Relaxed structures: Ti4CN3

The amount of O in Ti4CN3 was varied, by putting it in place of one N atom (site 2 of 2) in cells of 32 and 16 atoms. In each cell the atoms and the lattice relaxed.

Ti4CN3 (R-3m), relaxed in PBE (VASP):
{"group": "R-3m", "cell": {"a": 3.019, "c": 29.609}, "sites": [["C", "3b", 0, 0, 0.5], ["N", "3a", 0, 0, 0], ["N", "6c", 0, 0, 0.2511], ["Ti", "6c", 0, 0, 0.1253], ["Ti", "6c", 0, 0, 0.3744]]}

O substituting for N (site 2 of 2) in Ti4CN3 (R-3m), 8.33% O, relaxed in PBE (VASP):
{"group": "R-3m", "cell": {"a": 6.047, "c": 29.607}, "sites": [["C", "3b", 0, 0, 0.5], ["C", "9d", 0, 0.5, 0.5], ["N", "6c", 0, 0, 0.2501], ["N", "9e", 0, 0.5, 0], ["N", "18h", 0.0017, 0.5008, 0.7485], ["O", "3a", 0, 0, 0], ["Ti", "6c", 0, 0, 0.1249], ["Ti", "6c", 0, 0, 0.3745], ["Ti", "18h", 0.0008, 0.5004, 0.8746], ["Ti", "18h", 0.0151, 0.5076, 0.3752]]}

O substituting for N (site 2 of 2) in Ti4CN3 (R-3m), 8.33% O, relaxed in r2SCAN (VASP):
{"group": "R-3m", "cell": {"a": 6.035, "c": 29.545}, "sites": [["C", "3b", 0, 0, 0.5], ["C", "9d", 0, 0.5, 0.5], ["N", "6c", 0, 0, 0.2501], ["N", "9e", 0, 0.5, 0], ["N", "18h", 0.0016, 0.5008, 0.7484], ["O", "3a", 0, 0, 0], ["Ti", "6c", 0, 0, 0.1248], ["Ti", "6c", 0, 0, 0.3745], ["Ti", "18h", 0.0009, 0.5004, 0.8746], ["Ti", "18h", 0.0151, 0.5076, 0.3751]]}

O substituting for N (site 2 of 2) in Ti4CN3 (R-3m), 16.7% O, relaxed in PBE (VASP):
16
Lattice="-3.0234 0 0 1.5117 -2.6183 0 1.5117 -0.8728 19.8044" pbc="T T T"
O 0 0 0
Ti -1.512 -0.873 1.347
N 0 -1.746 2.456
Ti 1.512 -2.618 3.735
C -1.512 -0.873 4.976
Ti 0 -1.746 6.19
N 1.512 -2.618 7.465
Ti -1.512 -0.873 8.691
N 0 -1.746 9.902
Ti 1.512 -2.618 11.114
N -1.512 -0.873 12.34
Ti 0 -1.746 13.615
C 1.512 -2.618 14.828
Ti -1.512 -0.873 16.07
N 0 -1.746 17.348
Ti 1.512 -2.618 18.457

O substituting for N (site 2 of 2) in Ti4CN3 (R-3m), 16.7% O, relaxed in r2SCAN (VASP):
16
Lattice="-3.0172 0 0 1.5086 -2.613 0 1.5086 -0.871 19.7497" pbc="T T T"
O 0 0 0
Ti -1.509 -0.871 1.332
N 0 -1.742 2.44
Ti 1.509 -2.613 3.719
C -1.509 -0.871 4.957
Ti 0 -1.742 6.168
N 1.509 -2.613 7.444
Ti -1.509 -0.871 8.665
N 0 -1.742 9.875
Ti 1.509 -2.613 11.085
N -1.509 -0.871 12.306
Ti 0 -1.742 13.582
C 1.509 -2.613 14.792
Ti -1.509 -0.871 16.031
N 0 -1.742 17.31
Ti 1.509 -2.613 18.418
